Relaxed structures: Mo3Ir

In Mo3Ir, one Ir atom in 8 was replaced by Cu or Pt. All runs used one cell of 32 atoms, in which the atoms and the lattice relaxed.

Mo3Ir (Pm-3n), relaxed in r2SCAN+SOC:
{"group": "Pm-3n", "cell": {"a": 4.967}, "sites": [["Ir", "2a", 0, 0, 0], ["Mo", "6d", 0, 0.25, 0.5]]}

Mo3Ir (Pm-3n), relaxed in HSE06:
{"group": "Pm-3n", "cell": {"a": 4.941}, "sites": [["Ir", "2a", 0, 0, 0], ["Mo", "6d", 0, 0.25, 0.5]]}

Mo3Ir (Pm-3n), relaxed in HSEsol:
{"group": "Pm-3n", "cell": {"a": 4.913}, "sites": [["Ir", "2a", 0, 0, 0], ["Mo", "6d", 0, 0.25, 0.5]]}

Cu substituting for Ir in Mo3Ir (Pm-3n), 1 in 8, relaxed in r2SCAN:
{"group": "Im-3", "cell": {"a": 9.915}, "sites": [["Cu", "2a", 0, 0, 0], ["Ir", "6b", 0, 0, 0.5], ["Ir", "8c", 0.25, 0.25, 0.25], ["Mo", "24g", 0, 0.1241, 0.2458], ["Mo", "24g", 0, 0.3749, 0.25]]}

Cu substituting for Ir in Mo3Ir (Pm-3n), 1 in 8, relaxed in PBEsol:
{"group": "Im-3", "cell": {"a": 9.861}, "sites": [["Cu", "2a", 0, 0, 0], ["Ir", "6b", 0, 0, 0.5], ["Ir", "8c", 0.25, 0.25, 0.25], ["Mo", "24g", 0, 0.1241, 0.2463], ["Mo", "24g", 0, 0.3747, 0.2501]]}

Cu substituting for Ir in Mo3Ir (Pm-3n), 1 in 8, relaxed in r2SCAN+SOC:
{"group": "Im-3", "cell": {"a": 9.916}, "sites": [["Cu", "2a", 0, 0, 0], ["Ir", "6b", 0, 0, 0.5], ["Ir", "8c", 0.25, 0.25, 0.25], ["Mo", "24g", 0, 0.1242, 0.246], ["Mo", "24g", 0, 0.3748, 0.2501]]}

Cu substituting for Ir in Mo3Ir (Pm-3n), 1 in 8, relaxed in HSE06:
{"group": "Im-3", "cell": {"a": 9.864}, "sites": [["Cu", "2a", 0, 0, 0], ["Ir", "6b", 0, 0, 0.5], ["Ir", "8c", 0.25, 0.25, 0.25], ["Mo", "24g", 0, 0.1243, 0.2452], ["Mo", "24g", 0, 0.3749, 0.2492]]}

Cu substituting for Ir in Mo3Ir (Pm-3n), 1 in 8, relaxed in HSEsol:
{"group": "Im-3", "cell": {"a": 9.806}, "sites": [["Cu", "2a", 0, 0, 0], ["Ir", "6b", 0, 0, 0.5], ["Ir", "8c", 0.25, 0.25, 0.25], ["Mo", "24g", 0, 0.1242, 0.2452], ["Mo", "24g", 0, 0.3749, 0.2493]]}

Pt substituting for Ir in Mo3Ir (Pm-3n), 1 in 8, relaxed in r2SCAN:
{"group": "Im-3", "cell": {"a": 9.939}, "sites": [["Ir", "6b", 0, 0, 0.5], ["Ir", "8c", 0.25, 0.25, 0.25], ["Mo", "24g", 0, 0.1255, 0.2511], ["Mo", "24g", 0, 0.3749, 0.2498], ["Pt", "2a", 0, 0, 0]]}

Pt substituting for Ir in Mo3Ir (Pm-3n), 1 in 8, relaxed in PBEsol:
{"group": "Im-3", "cell": {"a": 9.884}, "sites": [["Ir", "6b", 0, 0, 0.5], ["Ir", "8c", 0.25, 0.25, 0.25], ["Mo", "24g", 0, 0.1254, 0.251], ["Mo", "24g", 0, 0.375, 0.2499], ["Pt", "2a", 0, 0, 0]]}

Pt substituting for Ir in Mo3Ir (Pm-3n), 1 in 8, relaxed in r2SCAN+SOC:
{"group": "Im-3", "cell": {"a": 9.939}, "sites": [["Ir", "6b", 0, 0, 0.5], ["Ir", "8c", 0.25, 0.25, 0.25], ["Mo", "24g", 0, 0.1255, 0.251], ["Mo", "24g", 0, 0.375, 0.2498], ["Pt", "2a", 0, 0, 0]]}

Pt substituting for Ir in Mo3Ir (Pm-3n), 1 in 8, relaxed in HSE06:
{"group": "Im-3", "cell": {"a": 9.887}, "sites": [["Ir", "6b", 0, 0, 0.5], ["Ir", "8c", 0.25, 0.25, 0.25], ["Mo", "24g", 0, 0.126, 0.251], ["Mo", "24g", 0, 0.3746, 0.2493], ["Pt", "2a", 0, 0, 0]]}

Pt substituting for Ir in Mo3Ir (Pm-3n), 1 in 8, relaxed in HSEsol:
{"group": "Im-3", "cell": {"a": 9.83}, "sites": [["Ir", "6b", 0, 0, 0.5], ["Ir", "8c", 0.25, 0.25, 0.25], ["Mo", "24g", 0, 0.1258, 0.2509], ["Mo", "24g", 0, 0.3748, 0.2494], ["Pt", "2a", 0, 0, 0]]}
